Relaxed structures: Mo2Ru3Ni

Shear strain was applied to Mo2Ru3Ni between [11-20] and [1-100]. The strain is the decrease of the right angle between them, in hundredths of a radian. Only the atoms relaxed in the strained cells.

Mo2Ru3Ni (P-6m2), spin-polarized, relaxed in GAM (VASP):
{"group": "P-6m2", "cell": {"a": 2.743, "c": 12.979}, "sites": [["Mo", "2g", 0, 0, 0.3273], ["Ni", "1a", 0, 0, 0], ["Ru", "1d", "1/3", "2/3", 0.5], ["Ru", "2h", "1/3", "2/3", 0.162]]}

Mo2Ru3Ni (P-6m2), spin-polarized, relaxed in r2SCAN (our DFT code):
{"group": "P-6m2", "cell": {"a": 2.736, "c": 12.814}, "sites": [["Mo", "2g", 0, 0, 0.3259], ["Ni", "1a", 0, 0, 0], ["Ru", "1d", "1/3", "2/3", 0.5], ["Ru", "2h", "1/3", "2/3", 0.1603]]}

Mo2Ru3Ni (P-6m2), spin-polarized, relaxed in HSE06 (our DFT code):
{"group": "P-6m2", "cell": {"a": 2.738, "c": 12.807}, "sites": [["Mo", "2g", 0, 0, 0.3276], ["Ni", "1a", 0, 0, 0], ["Ru", "1d", "1/3", "2/3", 0.5], ["Ru", "2h", "1/3", "2/3", 0.1663]]}

Mo2Ru3Ni (P-6m2), +2.25% shear strain between [11-20] and [1-100], spin-polarized, relaxed in PBEsol (our DFT code):
{"group": "Pm", "cell": {"a": 2.694, "b": 12.743, "c": 2.721, "beta": 119.03}, "sites": [["Mo", "2c", 0.9999, 0.3258, 0.0043], ["Ni", "1a", 0.9998, 0, 0.0012], ["Ru", "1b", 0.3339, 0.5, 0.6601], ["Ru", "2c", 0.3333, 0.1591, 0.665]]}

Mo2Ru3Ni (P-6m2), +2.25% shear strain between [11-20] and [1-100], spin-polarized, relaxed in HSE06 (our DFT code) (doubtful):
{"group": "Pm", "cell": {"a": 2.711, "b": 12.808, "c": 2.738, "beta": 119.03}, "sites": [["Mo", "2c", 0.0003, 0.3276, 0.0031], ["Ni", "1a", 0.9996, 0, 0.0056], ["Ru", "1b", 0.333, 0.5, 0.6584], ["Ru", "2c", 0.3334, 0.1663, 0.6649]]}

Mo2Ru3Ni (P-6m2), +2.25% shear strain between [11-20] and [1-100], spin-polarized, relaxed in HISS (our DFT code) (doubtful):
{"group": "Pm", "cell": {"a": 2.703, "b": 12.808, "c": 2.73, "beta": 119.03}, "sites": [["Mo", "2c", 0.0005, 0.3281, 0.0039], ["Ni", "1a", 0.9996, 0, 0.007], ["Ru", "1b", 0.3323, 0.5, 0.6556], ["Ru", "2c", 0.3336, 0.1677, 0.6648]]}

Mo2Ru3Ni (P-6m2), +4.5% shear strain between [11-20] and [1-100], spin-polarized, relaxed in PBEsol (our DFT code):
{"group": "Pm", "cell": {"a": 2.668, "b": 12.743, "c": 2.721, "beta": 118.05}, "sites": [["Mo", "2c", 0.9993, 0.3259, 0.0083], ["Ni", "1a", 0.9989, 0, 0.0029], ["Ru", "1b", 0.3361, 0.5, 0.6536], ["Ru", "2c", 0.3332, 0.1589, 0.6635]]}

Mo2Ru3Ni (P-6m2), +4.5% shear strain between [11-20] and [1-100], spin-polarized, relaxed in HSE06 (our DFT code) (doubtful):
{"group": "Pm", "cell": {"a": 2.684, "b": 12.808, "c": 2.738, "beta": 118.05}, "sites": [["Mo", "2c", 0.9998, 0.3277, 0.0055], ["Ni", "1a", 0.9973, 0, 0.0106], ["Ru", "1b", 0.3363, 0.5, 0.6519], ["Ru", "2c", 0.3334, 0.1663, 0.6632]]}

Mo2Ru3Ni (P-6m2), +4.5% shear strain between [11-20] and [1-100], spin-polarized, relaxed in HISS (our DFT code) (doubtful):
{"group": "Pm", "cell": {"a": 2.676, "b": 12.808, "c": 2.73, "beta": 118.05}, "sites": [["Mo", "2c", 0.9994, 0.3282, 0.0058], ["Ni", "1a", 0.997, 0, 0.013], ["Ru", "1b", 0.3369, 0.5, 0.6499], ["Ru", "2c", 0.3336, 0.1677, 0.6628]]}

Mo2Ru3Ni (P-6m2), +6.75% shear strain between [11-20] and [1-100], spin-polarized, relaxed in PBEsol (our DFT code):
{"group": "Pm", "cell": {"a": 2.642, "b": 12.743, "c": 2.722, "beta": 117.07}, "sites": [["Mo", "2c", 0.9982, 0.326, 0.0116], ["Ni", "1a", 0.9978, 0, 0.0053], ["Ru", "1b", 0.3393, 0.5, 0.6481], ["Ru", "2c", 0.3333, 0.1588, 0.6617]]}

Mo2Ru3Ni (P-6m2), +6.75% shear strain between [11-20] and [1-100], spin-polarized, relaxed in GAM (VASP) (doubtful):
{"group": "Pm", "cell": {"a": 2.664, "b": 12.977, "c": 2.745, "beta": 117.07}, "sites": [["Mo", "2c", 0.9967, 0.3274, 0.015], ["Ni", "1a", 0.9976, 0, 0.011], ["Ru", "1b", 0.3425, 0.5, 0.6431], ["Ru", "2c", 0.3333, 0.1617, 0.6579]]}

Mo2Ru3Ni (P-6m2), +6.75% shear strain between [11-20] and [1-100], spin-polarized, relaxed in HSE06 (our DFT code) (doubtful):
{"group": "Pm", "cell": {"a": 2.658, "b": 12.808, "c": 2.739, "beta": 117.07}, "sites": [["Mo", "2c", 0.9982, 0.3278, 0.0079], ["Ni", "1a", 0.9946, 0, 0.0153], ["Ru", "1b", 0.3427, 0.5, 0.6456], ["Ru", "2c", 0.3332, 0.1664, 0.6617]]}

Mo2Ru3Ni (P-6m2), +6.75% shear strain between [11-20] and [1-100], spin-polarized, relaxed in HISS (our DFT code) (doubtful):
{"group": "Pm", "cell": {"a": 2.65, "b": 12.808, "c": 2.731, "beta": 117.07}, "sites": [["Mo", "2c", 0.9974, 0.3284, 0.0086], ["Ni", "1a", 0.9941, 0, 0.0183], ["Ru", "1b", 0.3437, 0.5, 0.643], ["Ru", "2c", 0.3337, 0.1678, 0.6607]]}
